Mg2Co3O5 (I-4m2)

Mg2Co3O5 was modelled from Mg2Zn3O5 (I-4m2; itself made from ZnO by substitution) by replacing Zn by Co.

The geometry is from PBEsol (VASP, 520 eV cutoff) under symmetry constraints. Single-point runs followed with TPSS (VASP). Values from the machine-learned potential SevenNet-0 follow a separate relaxation.

Computing times, on virtual CPUs of a shared server
Method | k-points | One run
PBEsol (VASP) | 10×10×10 | 4.3 min on 4 CPUs
TPSS (VASP) | 10×10×10 | 29 min on 12 CPUs
SevenNet-0 | n/a | under 1 s on 1 CPU
One run is the wall time to compute the 10-atom cell from scratch, at fixed geometry with those k-points, plus any analysis of its bands, orbitals and charges, which differs between methods.

The density of states is a broadened average over interpolated bands, and can be 20% or more from the value at the Fermi level itself. PBEsol often misses the gap of magnetic compounds like this one. The spins were started parallel, and another order may lie lower.

The crystal is tetragonal (I-4m2). Its primitive cell in extended XYZ format, in Å:
10
Lattice="0 3.197 0 -3.197 0 0 1.5985 -1.5985 10.8649" pbc="T T T"
O -1.598 0 3.136
O 0 1.598 0.988
O 0 1.598 9.877
O -1.598 0 7.729
O 0 1.598 5.432
Mg -1.598 1.598 4.27
Mg 0 0 6.595
Co 0 0 2.007
Co -1.598 1.598 0
Co -1.598 1.598 8.858

Property | Method and value
Formation energy (eV/atom) | PBEsol gives −1.459
Spin moment per atom (μB) | PBEsol gives 0.70, TPSS gives 0.79
Volume per atom (Å³) | PBEsol gives 11.10, SevenNet-0 gives 12.26
Bulk modulus (GPa) | SevenNet-0 gives 118
Density of states at E_F (states/eV per atom) | PBEsol gives 0.64, TPSS gives 0.37

It has no band gap in PBEsol, and the states at the Fermi level are mainly Co d.

At 0 K, SevenNet-0 finds no imaginary vibration in a supercell of 40 atoms.